Computed properties of In2Sc3P3N2 (C2/m)

This crystal was built from Y2Sc3N5 (C2/m; itself made from ScN by substitution) by replacing Y by In, then replacing 60% of the N by P in an ordered pattern.

r2SCAN: meta-GGA DFT (our DFT code), gave the structure
PBEsol: plane-wave DFT (our DFT code), relaxed for itself
PET-OMAD-S: machine-learned potential, relaxed for itself

Computing times, on virtual CPUs of a shared AMD EPYC server
Method | k-points | One run
r2SCAN (our DFT code) | 10×10×10 | 2.7 min on 2 CPUs
r2SCAN (VASP) | 10×10×10 | not given
PBEsol (our DFT code) | 10×10×10 | 2.8 min on 1 CPU
r2SCAN+D3(BJ) (our DFT code) | 10×10×10 | 78 s on 2 CPUs
HSE12s (our DFT code) | 10×10×10 | 1.7 min on 16 CPUs
HSE06 (our DFT code) | 10×10×10 | 84 s on 16 CPUs
PET-OMAD-S | n/a | under 1 s on 1 CPU
One run is the wall time to compute the 10-atom cell from scratch, at fixed geometry with those k-points, plus any analysis of its bands, orbitals and charges, which differs between methods.

A machine-learned potential finds that this structure, once disturbed, distorts and gains at least 48 meV per atom. The formation energy's elemental references include orthorhombic P. The density of states is a broadened average over interpolated bands, and can be 20% or more from the value at the Fermi level itself.

data_In2Sc3P3N2
_symmetry_space_group_name_H-M 'C2/m'
_symmetry_Int_Tables_number 12
_cell_length_a 12.026
_cell_length_b 3.414
_cell_length_c 9.227
_cell_angle_alpha 90
_cell_angle_beta 115.07
_cell_angle_gamma 90
loop_
_atom_site_label
_atom_site_fract_x
_atom_site_fract_y
_atom_site_fract_z
P1 0.3815 0 0.5929
N1 0.1731 0 0.7559
P2 0 0 0
Sc1 0.2269 0 0.2831
Sc2 0 0 0.5
In1 0.415 0 0.1526

At 0 K, PET-OMAD-S finds it unstable, with imaginary vibration in a supercell of 80 atoms (down to 81i cm⁻¹).

Property | Method and value
Formation energy (eV/atom) | r2SCAN gives −0.902, PBEsol gives −0.800, PET-OMAD-S gives −0.806
Volume per atom (Å³) | r2SCAN gives 17.16, PBEsol gives 16.72, PET-OMAD-S gives 16.70
Bulk modulus (GPa) | PET-OMAD-S gives 85
Density of states within 0.4 eV of E_F (states/eV per atom) | r2SCAN gives 0.14, PBEsol gives 0.16

It has no band gap in r2SCAN. It has none in HSE12s or HSE06 either.